Relaxed structures: Sr2RhAuN

In Sr2RhAuN, every Rh atom was replaced by Ni, Ga or Pt. Each began in the structure of Sr2RhAuN, and the atoms and the lattice relaxed within its symmetry.

Sr2RhAuN (P4/mmm), relaxed in LDA (VASP):
{"group": "P4/mmm", "cell": {"a": 5.253, "c": 3.733}, "sites": [["Au", "1c", 0.5, 0.5, 0], ["N", "1b", 0, 0, 0.5], ["Rh", "1a", 0, 0, 0], ["Sr", "2e", 0, 0.5, 0.5]]}

Sr2RhAuN (P4/mmm), relaxed in SCAN+rVV10 (VASP):
{"group": "P4/mmm", "cell": {"a": 5.354, "c": 3.762}, "sites": [["Au", "1c", 0.5, 0.5, 0], ["N", "1b", 0, 0, 0.5], ["Rh", "1a", 0, 0, 0], ["Sr", "2e", 0, 0.5, 0.5]]}

Sr2NiAuN (P4/mmm), relaxed in LDA (VASP):
{"group": "P4/mmm", "cell": {"a": 5.262, "c": 3.524}, "sites": [["Au", "1c", 0.5, 0.5, 0], ["N", "1b", 0, 0, 0.5], ["Ni", "1a", 0, 0, 0], ["Sr", "2e", 0, 0.5, 0.5]]}

Sr2NiAuN (P4/mmm), relaxed in SCAN+rVV10 (VASP):
{"group": "P4/mmm", "cell": {"a": 5.346, "c": 3.571}, "sites": [["Au", "1c", 0.5, 0.5, 0], ["N", "1b", 0, 0, 0.5], ["Ni", "1a", 0, 0, 0], ["Sr", "2e", 0, 0.5, 0.5]]}

Sr2GaAuN (P4/mmm), unstable to distortion according to a learned potential, relaxed in PBEsol (our DFT code):
{"group": "P4/mmm", "cell": {"a": 5.222, "c": 4.008}, "sites": [["Au", "1c", 0.5, 0.5, 0], ["Ga", "1a", 0, 0, 0], ["N", "1b", 0, 0, 0.5], ["Sr", "2e", 0, 0.5, 0.5]]}

Sr2GaAuN (P4/mmm), unstable to distortion according to a learned potential, relaxed in LDA (VASP):
{"group": "P4/mmm", "cell": {"a": 5.17, "c": 3.949}, "sites": [["Au", "1c", 0.5, 0.5, 0], ["Ga", "1a", 0, 0, 0], ["N", "1b", 0, 0, 0.5], ["Sr", "2e", 0, 0.5, 0.5]]}

Sr2GaAuN (P4/mmm), unstable to distortion according to a learned potential, relaxed in r2SCAN+SOC (our DFT code):
{"group": "P4/mmm", "cell": {"a": 5.284, "c": 4.021}, "sites": [["Au", "1c", 0.5, 0.5, 0], ["Ga", "1a", 0, 0, 0], ["N", "1b", 0, 0, 0.5], ["Sr", "2e", 0, 0.5, 0.5]]}

Sr2GaAuN (P4/mmm), unstable to distortion according to a learned potential, relaxed in SCAN+rVV10 (VASP):
{"group": "P4/mmm", "cell": {"a": 5.257, "c": 4.009}, "sites": [["Au", "1c", 0.5, 0.5, 0], ["Ga", "1a", 0, 0, 0], ["N", "1b", 0, 0, 0.5], ["Sr", "2e", 0, 0.5, 0.5]]}

Sr2PtAuN (P4/mmm), relaxed in LDA (VASP):
{"group": "P4/mmm", "cell": {"a": 5.259, "c": 3.794}, "sites": [["Au", "1c", 0.5, 0.5, 0], ["N", "1b", 0, 0, 0.5], ["Pt", "1a", 0, 0, 0], ["Sr", "2e", 0, 0.5, 0.5]]}

Sr2PtAuN (P4/mmm), relaxed in r2SCAN+SOC (our DFT code):
{"group": "P4/mmm", "cell": {"a": 5.383, "c": 3.836}, "sites": [["Au", "1c", 0.5, 0.5, 0], ["N", "1b", 0, 0, 0.5], ["Pt", "1a", 0, 0, 0], ["Sr", "2e", 0, 0.5, 0.5]]}

Sr2PtAuN (P4/mmm), relaxed in SCAN+rVV10 (VASP):
{"group": "P4/mmm", "cell": {"a": 5.375, "c": 3.78}, "sites": [["Au", "1c", 0.5, 0.5, 0], ["N", "1b", 0, 0, 0.5], ["Pt", "1a", 0, 0, 0], ["Sr", "2e", 0, 0.5, 0.5]]}
